Trigonal RhBO3 from first principles

The starting structure is a calculated one from the Materials Cloud three-dimensional crystals database, as copied in the data set Massive Atomic Diversity.

The geometry is from r2SCAN (our DFT code, 500 eV cutoff) under symmetry constraints. Single-point runs followed with the hybrid DD-r2SCANH+SOC (our DFT code). Values from the hybrid HSE06 (our DFT code) and PBEsol (our DFT code) follow a separate relaxation.

Computing times, on virtual CPUs of a shared AMD EPYC server
Method | k-points | One run
r2SCAN (our DFT code) | 8×8×8 | 47 s on 1 CPU
r2SCAN (VASP) | 8×8×8 | not given
PBEsol (our DFT code) | 8×8×8 | 31 s on 1 CPU
r2SCAN+SOC (VASP) | 8×8×8 | not given
SCAN (VASP) | 8×8×8 | not given
TASK (VASP) | 8×8×8 | not given
DD-r2SCANH+SOC (our DFT code) | 5×5×5 | 4.9 min on 6 CPUs
HSE06 (our DFT code) | 8×8×8 | 44 s on 6 CPUs
HSE06 (VASP) | 5×5×5 | not given
RPA@r2SCAN (VASP) | n/a | not given
HSE06+BSE (VASP) | 7×7×7 | not given
PBEsol+DMFT (w2dynamics) | 10×10×10 | not given
One run is the wall time to compute the 10-atom cell from scratch, at fixed geometry with those k-points, plus any analysis of its bands, orbitals and charges, which differs between methods. One run of DD-r2SCANH+SOC (our DFT code) leaves out the run for its permittivity. The time of a method with +BSE in its name includes its semilocal bands and screening, but not the run whose gap it borrows. The RPA's time for a cell covers about twenty starts of its program, on the primitive cell and several k-meshes, which count as one run. DMFT's k-points and times are for primitive cells, which can have fewer atoms, and one run covers its bands and all the iterations of its loop.

DD-r2SCANH is a dielectric-dependent global hybrid on r2SCAN, whose share of exact exchange is 1/ε∞. By the cell's electronic permittivity in r2SCAN, 1/ε∞ is 14.5%.

The crystal is trigonal, R-3c (No. 167, hexagonal axes), with a = 4.651 Å, c = 14.433 Å. Its sites are B 6a (0, 0, 1/4); O 18e (0, 0.2950, 1/4); Rh 6b (0, 0, 0). B has 3 O at 1.37 Å; Rh has 6 O at 2.04 Å.

At 0 K, r2SCAN finds no imaginary vibration at the zone centre. The RPA's numerical error is about 5 meV per atom in a crystal with a clear gap and 15 in one without (40 in a magnetic metal), or at times three times that, so it doesn't resolve smaller differences. In RPA@r2SCAN (VASP), at the r2SCAN geometry, this crystal's formation energy from the elements is −1.733 eV/atom.

Property | Method and value
Band gap (eV) | r2SCAN gives 1.58, HSE06 gives 3.20, PBEsol gives 1.19, DD-r2SCANH+SOC gives 3.10
Formation energy (eV/atom) | r2SCAN gives −1.758, HSE06 gives −1.739, PBEsol gives −1.606
Volume per atom (Å³) | r2SCAN gives 9.01, HSE06 gives 8.90, PBEsol gives 8.88
Bulk modulus (GPa) | HSE06 gives 240, PBEsol gives 233
Harmonic-mean electron mass (m_e) | r2SCAN gives 1.661, HSE06 gives 1.372, PBEsol gives 2.261
Harmonic-mean hole mass (m_e) | HSE06 gives 1.78, PBEsol gives 1.93
Shear modulus (GPa) | HSE06 gives 128, PBEsol gives 115
Debye temperature from elasticity (K) | HSE06 gives 736, PBEsol gives 699
Highest TO phonon at Γ (cm⁻¹) | r2SCAN gives 1299, HSE06 gives 1322, PBEsol gives 1287

In r2SCAN the gap is indirect; the valence edge is mainly Rh d and O p; the conduction edge is mainly Rh d. Dynamical mean-field theory (PBEsol+DMFT in w2dynamics; U = 4.5 eV and J = 0.67 eV on Rh d; a static U of 8 eV on O p) describes the paramagnet at 600 K. Such results depend on U and J, and a gap is typically 0.6 eV off. The paramagnet is an insulator, whose states are 77% Rh d just below the gap and 73% just above. It has a gap of about 2.4 eV and no large unscreened d moment. Excitons were added by the Bethe-Salpeter equation (HSE06+BSE, in VASP), on r2SCAN bands moved rigidly to the gap of HSE06. In tests, such excitons' binding energies lay 10 to 90% above those of published calculations. The ions are held still. In a polar crystal their screening weakens the real binding, at times severalfold if it is well under 1 eV. In HSE06+BSE, the lowest direct exciton's binding energy is 1.11 eV. The binding energy counts from the smallest direct gap, and that exciton is dark or weak.